Relaxed structures from a DFT study of interstitial Ti in Y2O3 (Ia-3)

They can include metastable forms and reference structures, such as a clean host or a free molecule. Learned potentials proposed many of the starting structures, and made any amorphous part.

A periodic cell (O96TiY64, charge +4), relaxed in r2SCAN:
161
Lattice="-10.6087 -10.6087 0 -10.6087 0 -10.6087 0 -10.6087 -10.6087" pbc="T T T"
O -12.052 -11.965 -20.037
O -14.867 -14.437 -19.836
O -17.307 -16.969 -19.743
Y -13.625 -15.959 -18.562
Y -13.203 -10.609 -18.566
Ti -10.43 -10.607 -18.564
Y -15.936 -13.303 -18.232
Y -10.642 -7.674 -18.192
O -9.276 -9.658 -17.526
O -17.28 -14.882 -17.41
O -11.271 -11.83 -17.446
O -14.499 -11.724 -17.354
O -16.96 -19.715 -17.29
O -14.873 -17.42 -17.294
O -12.05 -9.253 -17.095
O -19.726 -17.321 -16.963
O -14.409 -14.545 -16.951
Y -13.248 -18.229 -15.919
Y -21.207 -15.874 -15.868
Y -15.9 -15.918 -15.912
Y -18.549 -13.604 -15.91
Y -15.944 -10.616 -15.883
Y -7.885 -8.26 -15.88
Y -13.338 -12.984 -15.817
Y -10.693 -10.503 -15.602
O -14.413 -19.836 -14.865
O -17.403 -17.29 -14.878
O -12.093 -14.537 -14.875
O -9.158 -11.926 -14.871
O -14.385 -9.253 -14.902
O -11.65 -6.82 -14.55
O -11.651 -17.413 -14.527
O -16.941 -14.43 -14.531
O -14.87 -12.136 -14.528
O -9.514 -9.044 -14.543
O -14.527 -16.949 -14.424
O -19.824 -14.875 -14.414
O -9.221 -14.854 -14.416
O -12.03 -11.694 -14.429
O -6.666 -9.545 -14.421
Y -15.898 -18.541 -13.611
Y -10.586 -13.287 -13.584
Y -18.207 -15.913 -13.261
Y -12.917 -15.913 -13.261
Y -3.013 -10.615 -13.287
Y -12.92 -5.304 -13.261
Y -13.622 -10.602 -13.235
Y -8.258 -10.599 -13.232
Y -10.586 -18.539 -12.938
Y -15.898 -13.285 -12.911
Y -5.299 -13.272 -12.918
Y -10.598 -7.932 -12.899
O -12.03 -20.132 -12.092
O -9.221 -16.972 -12.106
O -14.527 -14.877 -12.098
O -17.275 -11.672 -12.101
O -6.658 -11.646 -12.11
O -11.964 -9.577 -12.146
O -9.215 -6.342 -12.108
O -11.651 -14.413 -11.996
O -20.123 -12.173 -11.978
O -9.536 -12.103 -11.997
O -14.856 -9.12 -12
O -4.261 -9.082 -11.994
O -6.333 -6.787 -11.991
O -11.65 -3.788 -11.972
O -6.786 -14.536 -11.656
O -14.413 -11.99 -11.657
O -9.096 -9.226 -11.663
O -12.089 -6.683 -11.665
O -12.093 -17.288 -11.647
O -17.403 -14.535 -11.644
O -3.777 -11.964 -11.62
Y -2.73 -8.233 -10.706
Y -10.598 -5.342 -10.654
Y -7.967 -18.24 -10.616
Y -15.9 -15.908 -10.611
Y -10.592 -15.87 -10.634
Y -13.248 -13.597 -10.602
Y -18.494 -12.957 -10.642
Y -7.943 -12.92 -10.605
Y -15.877 -10.604 -10.639
Y -10.592 -10.616 -10.608
Y -5.336 -10.601 -10.639
Y -13.243 -8.306 -10.612
Y -7.941 -7.613 -10.613
Y -13.289 -3.015 -10.614
O -9.096 -14.528 -9.564
O -12.084 -11.988 -9.563
O -17.375 -9.234 -9.586
O -6.775 -9.22 -9.561
O -14.423 -6.697 -9.58
O -3.801 -6.671 -9.571
O -9.118 -3.896 -9.559
O -9.6 -17.377 -9.241
O -14.873 -14.406 -9.228
O -16.96 -12.111 -9.232
O -6.308 -12.089 -9.236
O -3.891 -9.493 -9.168
O -11.64 -9.115 -9.246
O -9.547 -6.782 -9.24
O -12.017 -4.342 -9.152
O -11.976 -14.877 -9.119
O -9.211 -11.655 -9.12
O -14.533 -9.572 -9.124
O -0.663 -9.387 -9.076
O -6.671 -6.334 -9.112
O -9.277 -0.949 -8.995
Y -10.598 -13.255 -8.29
Y -15.889 -7.936 -8.327
Y -5.328 -7.913 -8.29
Y -10.642 -2.933 -8.33
Y -8.272 -15.881 -7.975
Y -17.968 -10.608 -7.957
Y -12.907 -10.608 -7.957
Y -7.603 -10.608 -7.957
Y -3.016 -5.258 -7.96
Y -8.272 -5.336 -7.938
Y -10.598 -7.962 -7.623
Y -5.28 -2.672 -7.587
O -14.533 -11.645 -6.79
O -9.211 -9.562 -6.794
O -11.976 -6.34 -6.795
O -1.409 -6.266 -6.761
O -6.698 -4.248 -6.778
O -9.547 -14.435 -6.673
O -11.64 -12.102 -6.667
O -6.308 -9.128 -6.678
O -4.258 -6.78 -6.686
O -9.6 -3.839 -6.673
O -6.774 -11.997 -6.352
O -12.084 -9.229 -6.35
O -9.095 -6.689 -6.349
O -3.814 -3.911 -6.334
O -6.767 -1.374 -6.327
Y -13.244 -12.911 -5.302
Y -15.877 -10.613 -5.275
Y -10.592 -10.601 -5.305
Y -7.943 -8.297 -5.308
Y -2.68 -7.594 -5.299
Y -10.592 -5.347 -5.28
Y -5.313 -5.292 -5.293
Y -7.967 -2.977 -5.298
O -9.096 -11.991 -4.25
O -6.785 -6.681 -4.257
O -1.481 -3.925 -4.249
O -9.536 -9.114 -3.917
O -6.357 -3.791 -3.927
O -4.247 -1.488 -3.914
O -11.964 -11.64 -3.767
O -6.658 -9.571 -3.803
O -3.914 -6.354 -3.82
Y -10.598 -13.284 -3.014
Y -5.299 -7.945 -2.995
Y -8.258 -10.618 -2.681
Y -7.606 -5.304 -2.652
O -3.914 -4.255 -1.486
O -6.357 -6.817 -1.378
O -9.158 -9.291 -1.042
Y -10.694 -10.714 -0.31
Y -5.313 -5.316 -0.011

A periodic cell (O96TiY64, charge +2, atomic moments summing to 1.8 μB), relaxed in r2SCAN:
161
Lattice="-10.6087 -10.6087 0 -10.6087 0 -10.6087 0 -10.6087 -10.6087" pbc="T T T"
O -12.236 -12.016 -20.033
O -14.73 -14.286 -19.81
O -17.281 -16.926 -19.729
Y -13.589 -16.1 -18.585
Ti -13.262 -13.261 -18.565
Y -12.935 -10.421 -18.545
Y -16.101 -13.281 -18.238
Y -10.585 -7.942 -18.209
O -14.507 -11.792 -17.539
O -17.3 -14.908 -17.38
O -9.242 -9.595 -17.401
O -16.969 -19.719 -17.299
O -14.863 -17.431 -17.288
O -11.794 -12.235 -17.32
O -14.287 -14.505 -17.097
O -19.728 -17.299 -16.951
O -12.077 -9.223 -16.917
Y -13.244 -18.245 -15.889
Y -15.9 -15.932 -15.905
Y -18.58 -13.616 -15.888
Y -10.602 -10.622 -15.894
Y -7.959 -8.306 -15.914
Y -13.282 -12.933 -15.726
O -14.432 -19.835 -14.876
O -17.39 -17.281 -14.893
O -9.121 -11.993 -14.873
O -14.426 -9.241 -14.899
O -12.107 -14.549 -14.835
O -11.643 -17.411 -14.531
O -16.927 -14.425 -14.545
O -14.909 -12.076 -14.527
O -9.589 -9.132 -14.545
O -11.648 -6.794 -14.526
O -14.529 -16.952 -14.425
O -19.832 -14.874 -14.423
O -9.227 -14.879 -14.415
O -11.984 -11.659 -14.395
O -6.694 -9.557 -14.426
Y -15.921 -18.565 -13.61
Y -10.585 -13.278 -13.581
Y -18.217 -15.912 -13.263
Y -8.306 -10.601 -13.261
Y -3 -10.591 -13.285
Y -12.906 -5.328 -13.275
Y -12.914 -15.93 -13.236
Y -13.617 -10.584 -13.246
Y -10.602 -18.565 -12.912
Y -15.923 -13.259 -12.902
Y -5.329 -13.243 -12.94
Y -10.611 -7.954 -12.912
O -11.995 -20.178 -12.096
O -9.22 -16.964 -12.096
O -14.534 -14.864 -12.108
O -17.3 -11.647 -12.098
O -6.687 -11.642 -12.106
O -11.996 -9.553 -12.106
O -9.241 -6.324 -12.085
O -11.644 -14.428 -11.975
O -20.205 -12.096 -11.976
O -9.573 -12.091 -11.991
O -14.875 -9.119 -11.995
O -4.271 -9.111 -11.99
O -6.356 -6.791 -11.998
O -11.614 -3.836 -11.994
O -17.412 -14.527 -11.664
O -14.421 -11.982 -11.657
O -3.807 -11.972 -11.686
O -9.122 -9.219 -11.66
O -12.092 -17.295 -11.646
O -6.793 -14.528 -11.648
O -12.097 -6.672 -11.622
Y -13.242 -2.979 -10.795
Y -10.623 -21.198 -10.616
Y -7.955 -18.216 -10.607
Y -15.913 -15.904 -10.613
Y -10.605 -15.912 -10.599
Y -5.313 -15.899 -10.627
Y -13.258 -13.601 -10.605
Y -18.552 -12.905 -10.633
Y -7.982 -12.914 -10.626
Y -15.911 -10.611 -10.606
Y -10.619 -10.604 -10.608
Y -5.314 -10.599 -10.618
Y -13.264 -8.315 -10.618
Y -2.67 -8.277 -10.632
Y -7.958 -7.607 -10.616
Y -10.591 -5.312 -10.595
O -9.11 -14.533 -9.559
O -12.106 -11.982 -9.565
O -17.404 -9.222 -9.57
O -6.803 -9.226 -9.575
O -14.446 -6.69 -9.604
O -3.82 -6.671 -9.574
O -9.092 -3.929 -9.557
O -9.554 -17.411 -9.222
O -14.87 -14.417 -9.235
O -16.962 -12.101 -9.235
O -6.383 -12.106 -9.245
O -11.658 -9.109 -9.229
O -1.052 -9.091 -9.233
O -9.57 -6.792 -9.224
O -11.983 -14.869 -9.112
O -9.242 -11.643 -9.124
O -14.541 -9.56 -9.116
O -3.942 -9.531 -9.111
O -6.687 -6.341 -9.126
O -9.224 -1.005 -9.141
O -12.017 -4.12 -8.982
Y -10.613 -13.257 -8.296
Y -15.938 -7.971 -8.312
Y -5.323 -7.932 -8.303
Y -10.423 -2.632 -8.283
Y -8.316 -15.922 -7.954
Y -18.207 -10.599 -7.958
Y -12.922 -10.612 -7.953
Y -7.637 -10.585 -7.974
Y -2.993 -5.301 -7.96
Y -8.278 -5.328 -7.939
Y -10.592 -7.981 -7.609
Y -5.302 -2.656 -7.616
O -14.54 -11.653 -6.801
O -9.227 -9.572 -6.787
O -11.973 -6.382 -6.802
O -1.374 -6.353 -6.796
O -6.672 -4.269 -6.789
O -9.561 -14.421 -6.677
O -11.654 -12.105 -6.678
O -6.345 -9.121 -6.689
O -4.256 -6.804 -6.684
O -9.532 -3.806 -6.667
O -6.823 -11.983 -6.355
O -6.804 -1.38 -6.353
O -12.094 -9.242 -6.339
O -9.112 -6.686 -6.338
O -3.809 -3.931 -6.348
Y -13.266 -12.921 -5.308
Y -15.918 -10.609 -5.313
Y -10.61 -10.618 -5.3
Y -5.324 -10.601 -5.317
Y -7.957 -8.306 -5.297
Y -2.651 -7.598 -5.295
Y -10.6 -5.314 -5.295
Y -5.296 -5.309 -5.305
Y -0.004 -5.301 -5.307
Y -7.932 -2.999 -5.287
O -6.792 -6.694 -4.253
O -1.493 -3.931 -4.256
O -9.112 -11.995 -4.249
O -9.559 -9.121 -3.915
O -6.342 -3.822 -3.922
O -4.271 -1.485 -3.937
O -11.989 -11.657 -3.804
O -6.674 -9.588 -3.827
O -3.919 -6.36 -3.806
Y -10.6 -13.263 -3.011
Y -5.304 -7.958 -3.001
Y -7.608 -5.311 -2.652
Y -8.307 -10.61 -2.65
O -3.93 -4.253 -1.518
O -6.325 -6.781 -1.368
O -9.133 -9.24 -1.02

A periodic cell (O96TiY64, atomic moments summing to 1.7 μB), relaxed in r2SCAN:
161
Lattice="-10.6087 -10.6087 0 -10.6087 0 -10.6087 0 -10.6087 -10.6087" pbc="T T T"
O -12.104 -12 -20.079
O -14.79 -14.404 -19.813
O -17.29 -16.946 -19.721
Y -13.595 -16.034 -18.566
Ti -13.261 -13.261 -18.565
Y -12.926 -10.487 -18.565
Y -16.04 -13.278 -18.239
Y -10.596 -7.948 -18.215
O -17.331 -14.896 -17.38
O -14.513 -11.741 -17.438
O -9.231 -9.575 -17.409
O -16.961 -19.724 -17.294
O -14.868 -17.44 -17.28
O -11.731 -12.118 -17.318
O -14.418 -14.521 -17.052
O -19.732 -17.294 -16.952
O -12.084 -9.203 -16.931
Y -13.251 -18.239 -15.896
Y -15.894 -15.903 -15.922
Y -10.615 -15.905 -15.922
Y -18.578 -13.611 -15.899
Y -15.9 -10.624 -15.938
Y -10.623 -10.632 -15.924
Y -7.962 -8.303 -15.914
Y -13.258 -12.942 -15.804
O -14.429 -19.839 -14.873
O -17.4 -17.285 -14.878
O -9.113 -11.993 -14.876
O -14.418 -9.235 -14.886
O -12.088 -14.556 -14.827
O -11.644 -17.411 -14.532
O -16.951 -14.421 -14.538
O -14.903 -12.078 -14.51
O -9.579 -9.121 -14.541
O -11.65 -6.792 -14.53
O -14.529 -16.957 -14.419
O -19.839 -14.874 -14.424
O -9.222 -14.877 -14.417
O -11.966 -11.645 -14.38
O -6.691 -9.562 -14.425
Y -15.92 -18.561 -13.611
Y -10.594 -13.269 -13.591
Y -18.223 -15.913 -13.264
Y -13.609 -10.602 -13.257
Y -8.309 -10.603 -13.267
Y -3.001 -10.597 -13.275
Y -12.913 -5.311 -13.265
Y -12.912 -15.925 -13.247
Y -10.602 -18.569 -12.911
Y -15.918 -13.259 -12.913
Y -5.319 -13.252 -12.931
Y -10.61 -7.95 -12.914
O -11.993 -20.173 -12.103
O -9.222 -16.959 -12.097
O -14.531 -14.868 -12.105
O -17.291 -11.648 -12.098
O -6.691 -11.645 -12.105
O -11.989 -9.557 -12.102
O -9.24 -6.333 -12.088
O -11.643 -14.421 -11.974
O -20.18 -12.1 -11.984
O -9.572 -12.092 -11.989
O -14.871 -9.121 -11.992
O -4.269 -9.111 -11.991
O -6.354 -6.795 -11.992
O -11.618 -3.834 -12.012
O -17.404 -14.533 -11.659
O -3.825 -11.966 -11.695
O -9.12 -9.223 -11.655
O -12.092 -17.291 -11.649
O -6.8 -14.529 -11.646
O -14.416 -11.988 -11.65
O -12.104 -6.678 -11.636
Y -13.263 -2.971 -10.718
Y -7.951 -18.219 -10.608
Y -15.914 -15.908 -10.615
Y -10.604 -15.913 -10.604
Y -5.29 -15.889 -10.599
Y -13.259 -13.605 -10.607
Y -18.552 -12.91 -10.623
Y -7.976 -12.912 -10.622
Y -15.905 -10.613 -10.607
Y -10.617 -10.604 -10.611
Y -5.298 -10.616 -10.601
Y -0.018 -10.619 -10.6
Y -13.261 -8.312 -10.616
Y -2.662 -8.282 -10.627
Y -7.963 -7.606 -10.612
Y -10.622 -5.289 -10.585
O -9.117 -14.531 -9.562
O -12.105 -11.985 -9.567
O -17.398 -9.228 -9.571
O -6.802 -9.227 -9.57
O -14.438 -6.71 -9.591
O -3.813 -6.667 -9.575
O -9.085 -3.934 -9.564
O -9.561 -17.407 -9.229
O -14.87 -14.418 -9.234
O -16.945 -12.104 -9.233
O -6.394 -12.102 -9.246
O -11.654 -9.115 -9.226
O -1.045 -9.082 -9.242
O -9.568 -6.798 -9.222
O -11.985 -14.871 -9.114
O -9.246 -11.642 -9.119
O -14.534 -9.57 -9.114
O -3.939 -9.518 -9.122
O -6.684 -6.342 -9.124
O -12.008 -4.172 -9.084
O -9.191 -1.016 -9.142
Y -10.613 -13.258 -8.3
Y -15.925 -7.965 -8.307
Y -5.316 -7.939 -8.305
Y -10.481 -2.635 -8.283
Y -8.314 -15.921 -7.954
Y -18.207 -10.601 -7.959
Y -12.917 -10.612 -7.955
Y -7.628 -10.594 -7.965
Y -2.996 -5.301 -7.959
Y -8.285 -5.319 -7.948
Y -10.596 -7.974 -7.608
Y -5.3 -2.655 -7.614
O -14.536 -11.651 -6.8
O -9.229 -9.571 -6.789
O -11.974 -6.395 -6.791
O -1.378 -6.343 -6.8
O -6.667 -4.271 -6.795
O -9.576 -14.418 -6.681
O -11.651 -12.104 -6.68
O -6.345 -9.115 -6.691
O -4.258 -6.798 -6.687
O -9.519 -3.811 -6.667
O -6.796 -1.382 -6.351
O -6.827 -11.979 -6.349
O -12.1 -9.246 -6.338
O -9.11 -6.686 -6.343
O -3.807 -3.928 -6.347
Y -13.263 -12.917 -5.306
Y -10.608 -10.614 -5.299
Y -7.95 -8.307 -5.301
Y -2.652 -7.601 -5.297
Y -5.296 -5.309 -5.303
Y -0.008 -5.3 -5.306
Y -7.936 -3 -5.291
Y -5.308 0.001 -5.309
O -9.117 -11.988 -4.254
O -6.793 -6.69 -4.258
O -1.497 -3.925 -4.264
O -9.559 -9.118 -3.921
O -6.341 -3.821 -3.924
O -4.27 -1.492 -3.94
O -11.99 -11.653 -3.809
O -6.673 -9.58 -3.826
O -3.924 -6.356 -3.812
Y -10.603 -13.263 -3.001
Y -5.303 -7.963 -3
Y -8.299 -10.609 -2.65
Y -7.603 -5.31 -2.647
O -3.947 -4.268 -1.533
O -6.334 -6.791 -1.372
O -9.121 -9.236 -1.035

A periodic cell (O96TiY64, charge -2, atomic moments summing to 2 μB), relaxed in r2SCAN:
161
Lattice="-10.6087 -10.6087 0 -10.6087 0 -10.6087 0 -10.6087 -10.6087" pbc="T T T"
Y -21.107 -21.12 -21.136
O -11.928 -12.014 -20.25
O -14.915 -14.524 -19.825
O -17.289 -16.964 -19.704
Y -13.003 -10.836 -18.674
Y -13.612 -15.919 -18.566
Y -15.839 -13.208 -18.263
Y -10.395 -8.04 -18.309
O -17.271 -14.859 -17.406
O -16.948 -19.696 -17.296
O -14.867 -17.404 -17.285
O -11.656 -12.136 -17.295
O -14.529 -11.646 -17.279
O -9.19 -9.631 -17.28
O -12.136 -9.202 -17.054
O -19.676 -17.294 -16.967
O -14.401 -14.535 -16.947
Y -13.258 -18.212 -15.91
Y -15.913 -15.902 -15.929
Y -10.622 -15.89 -15.914
Y -18.547 -13.609 -15.919
Y -13.263 -12.917 -15.887
Y -15.911 -10.618 -15.874
Y -10.65 -10.592 -15.921
Y -7.946 -8.31 -15.888
O -14.413 -19.832 -14.874
O -17.396 -17.287 -14.861
O -12.098 -14.516 -14.851
O -9.128 -11.968 -14.866
O -14.403 -9.236 -14.81
O -11.658 -17.389 -14.545
O -16.945 -14.415 -14.529
O -14.855 -12.11 -14.488
O -9.583 -9.103 -14.506
O -11.611 -6.758 -14.487
O -14.53 -16.949 -14.415
O -19.835 -14.88 -14.425
O -9.233 -14.856 -14.406
O -11.989 -11.642 -14.406
O -6.678 -9.565 -14.42
Y -15.905 -18.572 -13.61
Y -10.595 -13.245 -13.604
Y -18.206 -15.907 -13.261
Y -12.909 -15.89 -13.276
Y -8.291 -10.605 -13.252
Y -2.976 -10.611 -13.269
Y -13.595 -10.609 -13.234
Y -12.917 -5.261 -13.228
Y -10.573 -18.55 -12.961
Y -15.905 -13.258 -12.904
Y -5.304 -13.259 -12.934
Y -10.593 -7.939 -12.887
O -11.949 -20.141 -12.118
O -9.246 -16.939 -12.083
O -14.512 -14.858 -12.104
O -17.267 -11.649 -12.11
O -6.658 -11.64 -12.081
O -11.973 -9.554 -12.095
O -9.214 -6.335 -12.091
O -11.65 -14.386 -11.986
O -20.134 -12.077 -11.982
O -9.564 -12.081 -11.988
O -14.846 -9.112 -11.966
O -4.265 -9.138 -11.992
O -6.315 -6.794 -12.005
O -11.642 -3.801 -11.977
O -12.105 -17.254 -11.695
O -17.377 -14.541 -11.654
O -3.794 -11.985 -11.72
O -6.792 -14.526 -11.648
O -14.398 -11.984 -11.645
O -9.106 -9.223 -11.649
O -12.1 -6.671 -11.636
Y -2.65 -8.263 -10.735
Y -15.879 -15.908 -10.613
Y -10.617 -15.892 -10.602
Y -13.243 -13.572 -10.617
Y -18.551 -12.931 -10.605
Y -7.948 -12.899 -10.618
Y -15.888 -10.61 -10.604
Y -10.596 -10.59 -10.6
Y -13.248 -8.299 -10.597
Y -7.948 -7.599 -10.622
Y -15.923 -5.33 -10.614
Y -10.602 -5.287 -10.585
Y -8.004 -18.263 -10.54
Y -5.212 -10.649 -10.497
Y -13.31 -2.936 -10.53
O -9.114 -14.493 -9.571
O -12.092 -11.959 -9.57
O -17.29 -9.213 -9.611
O -14.412 -6.705 -9.567
O -9.088 -3.959 -9.561
O -6.817 -9.22 -9.53
O -3.795 -6.675 -9.457
O -9.568 -17.279 -9.23
O -14.858 -14.375 -9.24
O -16.941 -12.079 -9.241
O -6.411 -12.109 -9.213
O -11.641 -9.108 -9.224
O -1.199 -9.106 -9.206
O -9.559 -6.818 -9.214
O -6.714 -6.267 -9.242
O -11.972 -14.795 -9.108
O -9.241 -11.629 -9.118
O -14.499 -9.573 -9.105
O -11.992 -4.266 -9.101
O -9.172 -1.119 -9.097
O -3.917 -9.386 -9.018
Y -10.587 -13.227 -8.301
Y -15.897 -7.956 -8.309
Y -10.558 -2.683 -8.305
Y -5.521 -7.855 -8.208
Y -8.276 -15.876 -7.967
Y -18.247 -10.531 -8.02
Ti -2.621 -7.95 -7.953
Y -12.901 -10.6 -7.949
Y -7.616 -10.625 -7.935
Y -8.252 -5.371 -7.884
Y -2.96 -5.162 -7.941
Y -10.612 -7.948 -7.594
Y -5.322 -2.604 -7.609
O -14.521 -11.632 -6.795
O -9.23 -9.561 -6.81
O -1.371 -6.427 -6.814
O -12.007 -6.346 -6.794
O -6.684 -4.171 -6.815
O -9.563 -14.412 -6.686
O -11.647 -12.099 -6.681
O -6.332 -9.223 -6.662
O -4.081 -6.856 -6.697
O -9.541 -3.825 -6.664
O -6.784 -12.005 -6.331
O -12.102 -9.229 -6.337
O -9.219 -6.688 -6.292
O -3.84 -3.906 -6.329
O -6.798 -1.338 -6.345
Y -7.897 -8.241 -5.363
Y -5.379 -5.392 -5.383
Y -10.602 -15.93 -5.329
Y -13.262 -12.911 -5.299
Y -15.914 -10.598 -5.323
Y -10.586 -10.594 -5.301
Y -7.945 -2.969 -5.303
Y -2.615 -7.617 -5.146
O -9.109 -11.989 -4.274
O -1.483 -3.924 -4.272
O -6.814 -6.686 -4.17
O -9.556 -9.099 -3.968
O -6.35 -3.831 -3.943
O -4.259 -1.482 -3.944
O -11.973 -11.654 -3.814
O -6.669 -9.543 -3.801
O -3.939 -6.345 -3.786
Y -10.594 -13.251 -2.975
Y -5.323 -7.95 -2.946
Y -8.282 -10.599 -2.675
Y -7.618 -5.301 -2.624
O -3.931 -4.244 -1.475
O -6.364 -6.815 -1.344
O -9.071 -9.201 -1.145

A periodic cell (O96TiY64, charge -3, atomic moments summing to 2.5 μB), relaxed in r2SCAN:
161
Lattice="-10.6087 -10.6087 0 -10.6087 0 -10.6087 0 -10.6087 -10.6087" pbc="T T T"
O -12.087 -11.993 -20.171
O -14.851 -14.44 -19.847
O -17.267 -16.962 -19.682
Y -13.599 -15.93 -18.551
Y -12.928 -10.615 -18.559
Y -15.909 -13.272 -18.243
Y -10.608 -7.948 -18.217
O -17.27 -14.88 -17.39
O -14.535 -11.683 -17.391
O -9.23 -9.567 -17.413
O -16.961 -19.732 -17.276
O -14.852 -17.438 -17.281
O -11.631 -12.102 -17.3
O -14.401 -14.552 -16.957
O -12.093 -9.237 -16.953
O -19.717 -17.298 -16.945
Y -21.192 -15.907 -15.909
Y -15.892 -15.948 -15.922
Y -10.635 -15.892 -15.94
Y -13.231 -12.922 -15.912
Y -10.605 -10.624 -15.906
Y -5.327 -10.629 -15.905
Y -7.96 -8.315 -15.914
Y -13.209 -18.28 -15.844
Y -18.502 -13.558 -15.837
Y -15.984 -10.705 -15.832
O -14.529 -19.841 -14.919
O -17.413 -17.321 -14.889
O -12.096 -14.507 -14.859
O -9.095 -11.98 -14.871
O -14.392 -9.26 -14.843
O -11.654 -17.296 -14.536
O -9.234 -14.869 -14.534
O -16.899 -14.536 -14.529
O -14.766 -12.135 -14.513
O -9.579 -9.109 -14.54
O -11.64 -6.803 -14.533
O -14.535 -16.983 -14.408
O -19.824 -14.876 -14.404
O -11.94 -11.644 -14.409
O -6.712 -9.575 -14.424
Y -15.927 -18.579 -13.621
Y -10.539 -13.311 -13.556
Y -18.204 -15.923 -13.27
Y -12.945 -15.883 -13.269
Y -13.556 -10.635 -13.251
Y -8.315 -10.598 -13.257
Y -2.964 -10.545 -13.323
Y -12.906 -5.308 -13.275
Y -7.698 -15.689 -13.155
Y -10.829 -18.675 -12.995
Y -15.974 -13.213 -12.968
Y -5.267 -13.245 -12.917
Y -10.605 -7.954 -12.913
O -9.209 -17.136 -12.197
O -14.559 -14.842 -12.121
O -6.69 -11.648 -12.129
O -11.969 -9.554 -12.095
O -9.234 -6.343 -12.112
O -12.042 -20.254 -11.962
O -11.725 -14.404 -11.994
O -20.148 -12.148 -11.992
O -9.613 -11.994 -11.998
O -17.282 -11.652 -11.984
O -14.811 -9.105 -11.959
O -4.267 -9.1 -11.994
O -6.343 -6.797 -12.018
O -11.651 -3.822 -11.988
O -12.132 -17.294 -11.669
O -17.416 -14.537 -11.664
O -3.799 -11.984 -11.658
O -9.114 -9.203 -11.655
O -12.102 -6.683 -11.652
O -6.65 -14.486 -11.57
O -14.429 -11.965 -11.642
Y -10.526 -15.864 -10.712
Y -8.02 -12.961 -10.682
Y -15.896 -15.906 -10.645
Y -13.277 -13.596 -10.612
Y -18.544 -12.941 -10.581
Y -21.176 -10.608 -10.618
Y -15.92 -10.585 -10.604
Y -10.601 -10.593 -10.595
Y -5.307 -10.61 -10.615
Y -13.239 -8.303 -10.591
Y -2.673 -8.304 -10.568
Y -7.945 -7.597 -10.626
Y -15.894 -5.327 -10.608
Y -10.589 -5.3 -10.606
Y -13.252 -2.994 -10.613
Y -7.963 -18.262 -10.483
O -12.101 -11.986 -9.566
O -6.808 -9.22 -9.58
O -14.406 -6.7 -9.553
O -3.822 -6.671 -9.551
O -9.105 -3.946 -9.565
O -9.097 -14.532 -9.488
O -17.408 -9.242 -9.495
O -6.343 -12.122 -9.271
O -9.574 -17.377 -9.219
O -14.865 -14.424 -9.231
O -16.939 -12.098 -9.203
O -11.658 -9.117 -9.243
O -1.027 -9.12 -9.203
O -9.563 -6.811 -9.246
O -6.686 -6.299 -9.226
O -11.966 -14.866 -9.138
O -9.245 -11.674 -9.136
O -14.533 -9.562 -9.099
O -3.934 -9.568 -9.106
O -11.981 -4.274 -9.117
O -9.212 -1.057 -9.105
Y -10.608 -13.263 -8.268
Y -15.89 -7.969 -8.259
Y -5.372 -7.903 -8.252
Y -10.596 -2.668 -8.312
Y -7.612 -10.651 -7.992
Y -12.919 -10.627 -7.955
Y -2.975 -5.303 -7.959
Y -8.294 -15.889 -7.918
Y -18.215 -10.627 -7.932
Y -8.248 -5.372 -7.915
Y -10.631 -7.953 -7.632
Y -5.289 -2.66 -7.606
O -14.541 -11.66 -6.794
O -9.233 -9.546 -6.834
O -12.013 -6.361 -6.802
O -1.354 -6.342 -6.792
O -6.691 -4.195 -6.811
O -11.673 -12.083 -6.664
O -6.276 -9.278 -6.727
O -4.18 -6.82 -6.687
O -9.555 -3.807 -6.717
O -9.56 -14.414 -6.649
O -6.808 -12.037 -6.431
O -12.129 -9.22 -6.433
O -9.226 -6.68 -6.362
O -3.834 -3.959 -6.348
O -6.802 -1.375 -6.349
Y -7.852 -8.224 -5.539
Y -5.419 -5.404 -5.353
Y -13.269 -12.94 -5.311
Y -2.638 -7.625 -5.306
Y -7.964 -2.988 -5.326
Y -10.676 -10.491 -5.212
O -9.258 -11.998 -4.333
O -1.49 -3.952 -4.275
O -6.903 -6.693 -4.078
O -9.373 -9.03 -3.906
O -6.364 -3.79 -3.922
O -4.257 -1.489 -3.939
O -12.028 -11.73 -3.795
O -6.677 -9.409 -3.818
O -3.917 -6.337 -3.839
Y -10.623 -13.273 -3.011
Y -5.176 -7.952 -2.957
Y -8.185 -10.815 -2.753
Ti -7.948 -7.981 -2.639
O -3.895 -4.28 -1.498
O -6.441 -6.782 -1.368
O -9.119 -9.235 -1.132
